Relaxed structures: Sr2TiO4

In Sr2TiO4, one Ti atom in 5 was replaced by Na, Ag or Pb. All runs used one cell of 35 atoms, in which the atoms and the lattice relaxed.

Na substituting for Ti in Sr2TiO4 (I4/mmm), 1 in 5, spin-polarized, relaxed in r2SCAN:
{"group": "I4/m", "cell": {"a": 8.833, "c": 12.573}, "sites": [["Na", "2a", 0, 0, 0], ["O", "4c", 0, 0.5, 0], ["O", "4e", 0, 0, 0.1779], ["O", "8h", 0.1015, 0.8033, 0.5], ["O", "8h", 0.1071, 0.7869, 0], ["O", "16i", 0.0933, 0.2983, 0.3409], ["Sr", "4e", 0, 0, 0.364], ["Sr", "16i", 0.0995, 0.2991, 0.1421], ["Ti", "8h", 0.1017, 0.3023, 0.5]]}

Na substituting for Ti in Sr2TiO4 (I4/mmm), 1 in 5, spin-polarized, relaxed in PBEsol:
{"group": "I4/m", "cell": {"a": 8.785, "c": 12.493}, "sites": [["Na", "2a", 0, 0, 0], ["O", "4c", 0, 0.5, 0], ["O", "4e", 0, 0, 0.1786], ["O", "8h", 0.1022, 0.8024, 0.5], ["O", "8h", 0.1069, 0.7859, 0], ["O", "16i", 0.0942, 0.3, 0.3408], ["Sr", "4e", 0, 0, 0.3624], ["Sr", "16i", 0.0968, 0.2931, 0.1424], ["Ti", "8h", 0.0989, 0.3014, 0.5]]}

Na substituting for Ti in Sr2TiO4 (I4/mmm), 1 in 5, spin-polarized, relaxed in r2SCAN+rVV10:
{"group": "I4/m", "cell": {"a": 8.798, "c": 12.537}, "sites": [["Na", "2a", 0, 0, 0], ["O", "4c", 0, 0.5, 0], ["O", "4e", 0, 0, 0.1776], ["O", "8h", 0.1012, 0.8032, 0.5], ["O", "8h", 0.1071, 0.7874, 0], ["O", "16i", 0.0938, 0.2982, 0.3406], ["Sr", "4e", 0, 0, 0.3635], ["Sr", "16i", 0.0993, 0.2986, 0.1422], ["Ti", "8h", 0.1015, 0.3021, 0.5]]}

Ag substituting for Ti in Sr2TiO4 (I4/mmm), 1 in 5, spin-polarized, relaxed in r2SCAN:
{"group": "I4/m", "cell": {"a": 8.779, "c": 12.52}, "sites": [["Ag", "2a", 0, 0, 0], ["O", "4c", 0, 0.5, 0], ["O", "4e", 0, 0, 0.1607], ["O", "8h", 0.0994, 0.802, 0.5], ["O", "8h", 0.1061, 0.7917, 0], ["O", "16i", 0.0943, 0.2977, 0.3412], ["Sr", "4e", 0, 0, 0.3556], ["Sr", "16i", 0.1003, 0.3012, 0.1443], ["Ti", "8h", 0.0965, 0.299, 0.5]]}

Ag substituting for Ti in Sr2TiO4 (I4/mmm), 1 in 5, spin-polarized, relaxed in PBEsol:
{"group": "I4/m", "cell": {"a": 8.739, "c": 12.423}, "sites": [["Ag", "2a", 0, 0, 0], ["O", "4c", 0, 0.5, 0], ["O", "4e", 0, 0, 0.1613], ["O", "8h", 0.0993, 0.8022, 0.5], ["O", "8h", 0.1064, 0.7918, 0], ["O", "16i", 0.0937, 0.2977, 0.3404], ["Sr", "4e", 0, 0, 0.3553], ["Sr", "16i", 0.1002, 0.3014, 0.1442], ["Ti", "8h", 0.0965, 0.2989, 0.5]]}

Ag substituting for Ti in Sr2TiO4 (I4/mmm), 1 in 5, spin-polarized, relaxed in r2SCAN+rVV10:
{"group": "I4/m", "cell": {"a": 8.748, "c": 12.484}, "sites": [["Ag", "2a", 0, 0, 0], ["O", "4c", 0, 0.5, 0], ["O", "4e", 0, 0, 0.1609], ["O", "8h", 0.0994, 0.802, 0.5], ["O", "8h", 0.106, 0.7918, 0], ["O", "16i", 0.0944, 0.2977, 0.3408], ["Sr", "4e", 0, 0, 0.3554], ["Sr", "16i", 0.1002, 0.3011, 0.1444], ["Ti", "8h", 0.0966, 0.299, 0.5]]}

Pb substituting for Ti in Sr2TiO4 (I4/mmm), 1 in 5, relaxed in r2SCAN:
{"group": "I4/m", "cell": {"a": 8.844, "c": 12.599}, "sites": [["O", "4c", 0, 0.5, 0], ["O", "4e", 0, 0, 0.1682], ["O", "8h", 0.101, 0.8028, 0.5], ["O", "8h", 0.1082, 0.7878, 0], ["O", "16i", 0.092, 0.3003, 0.3418], ["Pb", "2a", 0, 0, 0], ["Sr", "4e", 0, 0, 0.3573], ["Sr", "16i", 0.1018, 0.3053, 0.1459], ["Ti", "8h", 0.0943, 0.2987, 0.5]]}

Pb substituting for Ti in Sr2TiO4 (I4/mmm), 1 in 5, relaxed in PBEsol:
{"group": "I4/m", "cell": {"a": 8.813, "c": 12.502}, "sites": [["O", "4c", 0, 0.5, 0], ["O", "4e", 0, 0, 0.1694], ["O", "8h", 0.101, 0.8032, 0.5], ["O", "8h", 0.1093, 0.7876, 0], ["O", "16i", 0.0906, 0.3005, 0.341], ["Pb", "2a", 0, 0, 0], ["Sr", "4e", 0, 0, 0.3575], ["Sr", "16i", 0.1015, 0.3058, 0.1458], ["Ti", "8h", 0.0937, 0.2985, 0.5]]}

Pb substituting for Ti in Sr2TiO4 (I4/mmm), 1 in 5, relaxed in r2SCAN+rVV10:
{"group": "I4/m", "cell": {"a": 8.812, "c": 12.568}, "sites": [["O", "4c", 0, 0.5, 0], ["O", "4e", 0, 0, 0.1685], ["O", "8h", 0.101, 0.8027, 0.5], ["O", "8h", 0.1081, 0.7879, 0], ["O", "16i", 0.0923, 0.3002, 0.3415], ["Pb", "2a", 0, 0, 0], ["Sr", "4e", 0, 0, 0.3573], ["Sr", "16i", 0.1018, 0.3049, 0.146], ["Ti", "8h", 0.0941, 0.2987, 0.5]]}
